Relaxed structures: GaAl6As6Sb

Biaxial strain was applied to GaAl6As6Sb in the (0001) plane. Positive strain is tensile. Indices refer to the conventional cell of the ordered crystal (R3m). The atoms and the rest of the lattice relaxed, so that the only stress is the imposed one.

GaAl6As6Sb (R3m), -0.5% biaxial strain in the (0001) plane, relaxed in PBE (VASP):
{"group": "R3m", "cell": {"a": 4.086, "c": 70.573}, "sites": [["Al", "3a", 0, 0, 0.1438], ["Al", "3a", 0, 0, 0.2839], ["Al", "3a", 0, 0, 0.4304], ["Al", "3a", 0, 0, 0.5706], ["Al", "3a", 0, 0, 0.7171], ["Al", "3a", 0, 0, 0.8572], ["As", "3a", 0, 0, 0.179], ["As", "3a", 0, 0, 0.3191], ["As", "3a", 0, 0, 0.4656], ["As", "3a", 0, 0, 0.6058], ["As", "3a", 0, 0, 0.7523], ["As", "3a", 0, 0, 0.8924], ["Ga", "3a", 0, 0, 0.9975], ["Sb", "3a", 0, 0, 0.0353]]}

GaAl6As6Sb (R3m), -1% biaxial strain in the (0001) plane, relaxed in PBE (VASP):
{"group": "R3m", "cell": {"a": 4.065, "c": 70.746}, "sites": [["Al", "3a", 0, 0, 0.1439], ["Al", "3a", 0, 0, 0.284], ["Al", "3a", 0, 0, 0.4305], ["Al", "3a", 0, 0, 0.5706], ["Al", "3a", 0, 0, 0.7172], ["Al", "3a", 0, 0, 0.8572], ["As", "3a", 0, 0, 0.179], ["As", "3a", 0, 0, 0.319], ["As", "3a", 0, 0, 0.4656], ["As", "3a", 0, 0, 0.6057], ["As", "3a", 0, 0, 0.7522], ["As", "3a", 0, 0, 0.8923], ["Ga", "3a", 0, 0, 0.9975], ["Sb", "3a", 0, 0, 0.0352]]}

GaAl6As6Sb (R3m), -1.5% biaxial strain in the (0001) plane, relaxed in PBE (VASP):
{"group": "R3m", "cell": {"a": 4.045, "c": 70.922}, "sites": [["Al", "3a", 0, 0, 0.1439], ["Al", "3a", 0, 0, 0.284], ["Al", "3a", 0, 0, 0.4305], ["Al", "3a", 0, 0, 0.5707], ["Al", "3a", 0, 0, 0.7173], ["Al", "3a", 0, 0, 0.8573], ["As", "3a", 0, 0, 0.1789], ["As", "3a", 0, 0, 0.319], ["As", "3a", 0, 0, 0.4655], ["As", "3a", 0, 0, 0.6057], ["As", "3a", 0, 0, 0.7522], ["As", "3a", 0, 0, 0.8923], ["Ga", "3a", 0, 0, 0.9976], ["Sb", "3a", 0, 0, 0.0352]]}

GaAl6As6Sb (R3m), -1.5% biaxial strain in the (0001) plane, other dimensions held, relaxed in PBE (VASP):
{"group": "R3m", "cell": {"a": 4.045, "c": 70.402}, "sites": [["Al", "3a", 0, 0, 0.1439], ["Al", "3a", 0, 0, 0.284], ["Al", "3a", 0, 0, 0.4305], ["Al", "3a", 0, 0, 0.5706], ["Al", "3a", 0, 0, 0.7172], ["Al", "3a", 0, 0, 0.8572], ["As", "3a", 0, 0, 0.179], ["As", "3a", 0, 0, 0.319], ["As", "3a", 0, 0, 0.4656], ["As", "3a", 0, 0, 0.6057], ["As", "3a", 0, 0, 0.7523], ["As", "3a", 0, 0, 0.8923], ["Ga", "3a", 0, 0, 0.9975], ["Sb", "3a", 0, 0, 0.0352]]}
